Relaxed structures: TaO2Br

In TaO2Br, every Ta atom was replaced by V, Nb or Sb. Each began in the structure of TaO2Br, and the atoms and the lattice relaxed within its symmetry.

VO2Br (P4/mmm), unstable to distortion according to a learned potential, relaxed in PBE (GPAW):
{"group": "P4/mmm", "cell": {"a": 3.645, "c": 5.153}, "sites": [["Br", "1b", 0, 0, 0.5], ["O", "2f", 0, 0.5, 0], ["V", "1a", 0, 0, 0]]}

NbO2Br (P4/mmm), unstable to distortion according to a learned potential, relaxed in PBE (GPAW):
{"group": "P4/mmm", "cell": {"a": 3.868, "c": 5.333}, "sites": [["Br", "1b", 0, 0, 0.5], ["Nb", "1a", 0, 0, 0], ["O", "2f", 0, 0.5, 0]]}

VO2Br (P4/mmm), held on the lattice of TaO2Br, spin-polarized, relaxed in PBE (GPAW):
{"group": "P4/mmm", "cell": {"a": 3.892, "c": 5.311}, "sites": [["Br", "1b", 0, 0, 0.5], ["O", "2f", 0, 0.5, 0], ["V", "1a", 0, 0, 0]]}
